Monoclinic RbCsK3F5 from first principles

This crystal was built from RbK4F5 (C2/m) by replacing 25% of the K by Cs in an ordered pattern.

We optimised the atoms and lattice with plane-wave r2SCAN in our DFT code, keeping the symmetry. We then ran G0W0@PBE (VASP) on the result. For comparison we relaxed it with PBEsol (our DFT code).

Computing times, on virtual CPUs of a shared AMD EPYC server
Method | k-points | One run
r2SCAN (our DFT code) | 7×7×7 | 2.5 min on 1 CPU
PBEsol (our DFT code) | 7×7×7 | 2 min on 1 CPU
HSE06 (our DFT code) | 4×4×4 | 85 s on 2 CPUs
G0W0@PBE (VASP) | 3×3×3 | not given
One run is the wall time to compute the 10-atom cell from scratch, at fixed geometry with those k-points, plus any analysis of its bands, orbitals and charges, which differs between methods. Semilocal runs correct the energies, forces and stresses of HSE06 (our DFT code) for a coarse k-mesh, and a single run's time leaves them out.

The G0W0@PBE gap is rough, as its basis and k-mesh aren't fully converged.

data_RbCsK3F5
_symmetry_space_group_name_H-M 'Cm'
_symmetry_Int_Tables_number 8
_cell_length_a 12.911
_cell_length_b 3.91
_cell_length_c 9.623
_cell_angle_alpha 90
_cell_angle_beta 119.53
_cell_angle_gamma 90
loop_
_atom_site_label
_atom_site_fract_x
_atom_site_fract_y
_atom_site_fract_z
F1 0.0054 0 0.5157
F2 0.7981 0 0.6936
F3 0.1908 0 0.3227
F4 0.5993 0 0.8759
F5 0.4059 0 0.0914
Cs1 0.7983 0 0.2029
K1 0.2016 0 0.7916
K2 0.5993 0 0.4114
K3 0.3989 0 0.6023
Rb1 0.0024 0 0.9925

Band gap (eV): r2SCAN gives 6.54, G0W0@PBE gives 8.98, PBEsol gives 5.76
Formation energy (eV/atom): r2SCAN gives −2.885, PBEsol gives −2.680
Volume per atom (Å³): r2SCAN gives 21.13, PBEsol gives 20.89
Mean static permittivity: r2SCAN gives 6.6, PBEsol gives 7.7
Harmonic-mean electron mass (m_e): r2SCAN gives 0.495, PBEsol gives 0.485

In r2SCAN the gap is nearly direct; the valence edge is mainly F p; the conduction edge is mainly K s and Cs s.

At 0 K, r2SCAN finds no imaginary vibration at the zone centre. Its r2SCAN energy of mixing from RbK4F5 and RbCs4F5 in the C2/m structure is +14 meV/atom.